Relaxed structures: TaRhCo4

In TaRhCo4, one Ta atom in 4 was replaced by Sc, Mo or Hf. All runs used one cell of 24 atoms, in which the atoms and the lattice relaxed.

TaRhCo4 (F-43m), spin-polarized, relaxed in r2SCAN:
{"group": "F-43m", "cell": {"a": 6.659}, "sites": [["Co", "16e", 0.125, 0.125, 0.375], ["Rh", "4d", 0.25, 0.25, 0.75], ["Ta", "4a", 0, 0, 0]]}

TaRhCo4 (F-43m), spin-polarized, relaxed in r2SCAN+rVV10:
{"group": "F-43m", "cell": {"a": 6.638}, "sites": [["Co", "16e", 0.125, 0.125, 0.375], ["Rh", "4d", 0.25, 0.25, 0.75], ["Ta", "4a", 0, 0, 0]]}

Sc substituting for Ta in TaRhCo4 (F-43m), 1 in 4, spin-polarized, relaxed in r2SCAN:
{"group": "P-43m", "cell": {"a": 6.678}, "sites": [["Co", "4e", 0.3748, 0.3748, 0.3748], ["Co", "12i", 0.1268, 0.1268, 0.3781], ["Rh", "4e", 0.2536, 0.2536, 0.7464], ["Sc", "1a", 0, 0, 0], ["Ta", "3c", 0, 0.5, 0.5]]}

Sc substituting for Ta in TaRhCo4 (F-43m), 1 in 4, spin-polarized, relaxed in PBEsol:
{"group": "P-43m", "cell": {"a": 6.611}, "sites": [["Co", "4e", 0.3755, 0.3755, 0.3755], ["Co", "12i", 0.1262, 0.1262, 0.3788], ["Rh", "4e", 0.2532, 0.2532, 0.7468], ["Sc", "1a", 0, 0, 0], ["Ta", "3c", 0, 0.5, 0.5]]}

Sc substituting for Ta in TaRhCo4 (F-43m), 1 in 4, spin-polarized, relaxed in r2SCAN+rVV10:
{"group": "P-43m", "cell": {"a": 6.656}, "sites": [["Co", "4e", 0.3749, 0.3749, 0.3749], ["Co", "12i", 0.1267, 0.1267, 0.378], ["Rh", "4e", 0.2534, 0.2534, 0.7466], ["Sc", "1a", 0, 0, 0], ["Ta", "3c", 0, 0.5, 0.5]]}

Sc substituting for Ta in TaRhCo4 (F-43m), 1 in 4, spin-polarized, relaxed in HSE06 (doubtful: the cells may be in different spin or electronic states, so their differences needn't come from the stated change):
{"group": "P-43m", "cell": {"a": 6.771}, "sites": [["Co", "4e", 0.3693, 0.3693, 0.3693], ["Co", "12i", 0.1249, 0.1249, 0.3725], ["Rh", "4e", 0.2558, 0.2558, 0.7442], ["Sc", "1a", 0, 0, 0], ["Ta", "3c", 0, 0.5, 0.5]]}

Mo substituting for Ta in TaRhCo4 (F-43m), 1 in 4, spin-polarized, relaxed in r2SCAN (doubtful):
{"group": "P-43m", "cell": {"a": 6.647}, "sites": [["Co", "4e", 0.3754, 0.3754, 0.3754], ["Co", "12i", 0.1241, 0.1241, 0.3728], ["Mo", "1a", 0, 0, 0], ["Rh", "4e", 0.2491, 0.2491, 0.7509], ["Ta", "3c", 0, 0.5, 0.5]]}

Mo substituting for Ta in TaRhCo4 (F-43m), 1 in 4, spin-polarized, relaxed in PBEsol:
{"group": "P-43m", "cell": {"a": 6.571}, "sites": [["Co", "4e", 0.3757, 0.3757, 0.3757], ["Co", "12i", 0.1238, 0.1238, 0.3738], ["Mo", "1a", 0, 0, 0], ["Rh", "4e", 0.2481, 0.2481, 0.7519], ["Ta", "3c", 0, 0.5, 0.5]]}

Mo substituting for Ta in TaRhCo4 (F-43m), 1 in 4, spin-polarized, relaxed in r2SCAN+rVV10 (doubtful):
{"group": "P-43m", "cell": {"a": 6.626}, "sites": [["Co", "4e", 0.3754, 0.3754, 0.3754], ["Co", "12i", 0.1241, 0.1241, 0.3729], ["Mo", "1a", 0, 0, 0], ["Rh", "4e", 0.249, 0.249, 0.751], ["Ta", "3c", 0, 0.5, 0.5]]}

Hf substituting for Ta in TaRhCo4 (F-43m), 1 in 4, spin-polarized, relaxed in r2SCAN:
{"group": "P-43m", "cell": {"a": 6.678}, "sites": [["Co", "4e", 0.3748, 0.3748, 0.3748], ["Co", "12i", 0.1266, 0.1266, 0.3783], ["Hf", "1a", 0, 0, 0], ["Rh", "4e", 0.2521, 0.2521, 0.7479], ["Ta", "3c", 0, 0.5, 0.5]]}

Hf substituting for Ta in TaRhCo4 (F-43m), 1 in 4, spin-polarized, relaxed in PBEsol:
{"group": "P-43m", "cell": {"a": 6.61}, "sites": [["Co", "4e", 0.3755, 0.3755, 0.3755], ["Co", "12i", 0.1258, 0.1258, 0.3786], ["Hf", "1a", 0, 0, 0], ["Rh", "4e", 0.2525, 0.2525, 0.7475], ["Ta", "3c", 0, 0.5, 0.5]]}

Hf substituting for Ta in TaRhCo4 (F-43m), 1 in 4, spin-polarized, relaxed in r2SCAN+rVV10:
{"group": "P-43m", "cell": {"a": 6.657}, "sites": [["Co", "4e", 0.3749, 0.3749, 0.3749], ["Co", "12i", 0.1265, 0.1265, 0.3782], ["Hf", "1a", 0, 0, 0], ["Rh", "4e", 0.2521, 0.2521, 0.7479], ["Ta", "3c", 0, 0.5, 0.5]]}

Hf substituting for Ta in TaRhCo4 (F-43m), 1 in 4, spin-polarized, relaxed in HSE06 (doubtful: the cells may be in different spin or electronic states, so their differences needn't come from the stated change):
{"group": "P-43m", "cell": {"a": 6.764}, "sites": [["Co", "4e", 0.372, 0.372, 0.372], ["Co", "12i", 0.1293, 0.1293, 0.3739], ["Hf", "1a", 0, 0, 0], ["Rh", "4e", 0.2515, 0.2515, 0.7485], ["Ta", "3c", 0, 0.5, 0.5]]}
